Orthorhombic Ta2ZnSi from first principles

This crystal was built from Ta2ZnGe (Pmmm; itself made from TiGa by substitution) by replacing Ge by Si.

The geometry is from PBE (VASP, 500 eV cutoff) under symmetry constraints. Single-point runs followed with SCAN (VASP). Values from the machine-learned potential PET-OMat-S follow a separate relaxation.

Computing times, on virtual CPUs of a shared server
Method | k-points | One run
PBE (VASP) | 13×9×6 | 60 s on 1 CPU
SCAN (VASP) | 13×9×6 | 5.8 min on 1 CPU
PET-OMat-S | n/a | under 1 s on 1 CPU
One run is the wall time to compute the 4-atom cell from scratch, at fixed geometry with those k-points, plus any analysis of its bands, orbitals and charges, which differs between methods.

A machine-learned potential finds that this structure, once disturbed, distorts and gains at least 32 meV per atom. The density of states is a broadened average over interpolated bands, and can be 20% or more from the value at the Fermi level itself. In a related crystal, the mean Fermi velocity still moved on a denser k-mesh. The Fermi velocity is from interpolated bands, which at times puts it 10 to 20% too low.

Property | Method and value
Formation energy (eV/atom) | PBE gives −0.072, PET-OMat-S gives −0.092
Volume per atom (Å³) | PBE gives 15.86, PET-OMat-S gives 15.86
Density of states at E_F (states/eV per atom) | PBE gives 0.46, SCAN gives 0.41
Highest phonon at Γ (cm⁻¹) | PBE gives 320, PET-OMat-S gives 307
Mean Fermi velocity (10⁵ m/s) | PBE gives 5.7, SCAN gives 6.2

It has no band gap in PBE, and the states at the Fermi level are mainly Ta d.

At 0 K, PBE finds it unstable, with imaginary vibration at the zone centre (down to 46i cm⁻¹).

The crystal is orthorhombic (Pmmm). Its primitive cell in fractional coordinates:
a, b, c = 2.839, 3.917, 5.704 Å; α, β, γ = 90°, 90°, 90°
Zn 0 0 0
Si 0 0 0.5
Ta 0.5 0.5 0.2554
Ta 0.5 0.5 0.7446